Relaxed structures: Co2NiIn3

The Co and Ni atoms of Co2NiIn3 were arranged in different patterns on the sites that they share. All patterns used one cell of 12 atoms with 6 of these sites, and the atoms and the lattice relaxed.

Co2NiIn3 (I4/mmm), I4/mmm order with 56% unlike pairs, spin-polarized, relaxed in PBEsol (VASP):
{"group": "I4/mmm", "cell": {"a": 4.36, "c": 18.59}, "sites": [["Co", "4e", 0, 0, 0.0826], ["Co", "4e", 0, 0, 0.2484], ["In", "4c", 0, 0.5, 0], ["In", "8g", 0, 0.5, 0.1673], ["Ni", "4e", 0, 0, 0.4152]]}
